Relaxed structures: FeNiSe2

Films of FeNiSe2 with (11-20) faces were cut to different thicknesses. Each has the bulk's composition, and bare surfaces. The in-plane lattice was held at the bulk's, and all atoms relaxed.

The (11-20) surface of FeNiSe2 (P-3m1), 5.4 Å film, relaxed in PBEsol (Quantum ESPRESSO) (doubtful):
12
Lattice="5.111 0 0 0 6.2163 0 0 0 16.5931" pbc="T T F"
Se 3.918 1.204 6.431
Se 1.193 5.012 6.431
Ni 2.555 3.108 6.788
Fe 0 3.108 6.939
Fe 0 0 8.297
Ni 2.555 0 8.297
Se 1.303 1.91 8.297
Se 3.808 4.306 8.297
Fe 0 3.108 9.654
Ni 2.555 3.108 9.805
Se 3.918 1.204 10.162
Se 1.193 5.012 10.162
